Relaxed structures: Ga2NP

One point defect at a time was put into Ga2NP: P vacancy (site 1 of 3); P vacancy (site 2 of 3); Ga vacancy (site 4 of 6). The perfect cell has 36 atoms. Its lattice was held, and the atoms relaxed.

Ga2NP (P3m1), relaxed in PBE (Quantum ESPRESSO):
{"group": "P3m1", "cell": {"a": 3.555, "c": 17.628}, "sites": [["Ga", "1a", 0, 0, 0.1849], ["Ga", "1a", 0, 0, 0.5187], ["Ga", "1a", 0, 0, 0.8057], ["Ga", "1b", "1/3", "2/3", 0.3288], ["Ga", "1b", "1/3", "2/3", 0.6618], ["Ga", "1b", "1/3", "2/3", 0.9949], ["N", "1a", 0, 0, 0.6933], ["N", "1b", "1/3", "2/3", 0.2163], ["N", "1b", "1/3", "2/3", 0.5505], ["P", "1a", 0, 0, 0.0497], ["P", "1a", 0, 0, 0.384], ["P", "1b", "1/3", "2/3", 0.8615]]}

A neutral P vacancy (site 1 of 3) in Ga2NP (P3m1), 36-atom cell, spin-polarized, relaxed in PBE (Quantum ESPRESSO):
{"group": "P31m", "cell": {"a": 6.157, "c": 17.628}, "sites": [["Ga", "1a", 0, 0, 0.3286], ["Ga", "1a", 0, 0, 0.661], ["Ga", "1a", 0, 0, 0.9817], ["Ga", "2b", "1/3", "2/3", 0.3275], ["Ga", "2b", "1/3", "2/3", 0.6653], ["Ga", "2b", "1/3", "2/3", 0.9956], ["Ga", "3c", 0, 0.6657, 0.5205], ["Ga", "3c", 0, 0.6682, 0.1834], ["Ga", "3c", 0, 0.7172, 0.8078], ["N", "1a", 0, 0, 0.2164], ["N", "1a", 0, 0, 0.5499], ["N", "2b", "1/3", "2/3", 0.2153], ["N", "2b", "1/3", "2/3", 0.5529], ["N", "3c", 0, 0.6714, 0.695], ["P", "2b", "1/3", "2/3", 0.8608], ["P", "3c", 0, 0.6656, 0.3848], ["P", "3c", 0, 0.6765, 0.0474]]}

A neutral P vacancy (site 2 of 3) in Ga2NP (P3m1), 36-atom cell, relaxed in PBE (Quantum ESPRESSO):
{"group": "P31m", "cell": {"a": 6.157, "c": 17.628}, "sites": [["Ga", "1a", 0, 0, 0.1799], ["Ga", "1a", 0, 0, 0.5436], ["Ga", "1a", 0, 0, 0.8027], ["Ga", "2b", "1/3", "2/3", 0.1873], ["Ga", "2b", "1/3", "2/3", 0.5174], ["Ga", "2b", "1/3", "2/3", 0.8058], ["Ga", "3c", 0, 0.2839, 0.3279], ["Ga", "3c", 0, 0.3362, 0.9944], ["Ga", "3c", 0, 0.3433, 0.663], ["N", "1a", 0, 0, 0.6884], ["N", "2b", "1/3", "2/3", 0.6932], ["N", "3c", 0, 0.3263, 0.2162], ["N", "3c", 0, 0.3335, 0.5495], ["P", "1a", 0, 0, 0.0462], ["P", "2b", "1/3", "2/3", 0.0507], ["P", "2b", "1/3", "2/3", 0.3809], ["P", "3c", 0, 0.3318, 0.8604]]}

A neutral Ga vacancy (site 4 of 6) in Ga2NP (P3m1), 36-atom cell, relaxed in PBE (Quantum ESPRESSO) (doubtful: the result may have an error that comes from the set-up or the analysis):
{"group": "P31m", "cell": {"a": 6.157, "c": 17.628}, "sites": [["Ga", "1a", 0, 0, 0.6605], ["Ga", "1a", 0, 0, 0.997], ["Ga", "2b", "1/3", "2/3", 0.3339], ["Ga", "2b", "1/3", "2/3", 0.6581], ["Ga", "2b", "1/3", "2/3", 0.9939], ["Ga", "3c", 0, 0.6671, 0.8031], ["Ga", "3c", 0, 0.6717, 0.5146], ["Ga", "3c", 0, 0.6801, 0.1934], ["N", "1a", 0, 0, 0.2102], ["N", "1a", 0, 0, 0.5514], ["N", "2b", "1/3", "2/3", 0.221], ["N", "2b", "1/3", "2/3", 0.5471], ["N", "3c", 0, 0.6659, 0.6921], ["P", "1a", 0, 0, 0.8625], ["P", "2b", "1/3", "2/3", 0.8611], ["P", "3c", 0, 0.6631, 0.0527], ["P", "3c", 0, 0.7377, 0.3807]]}
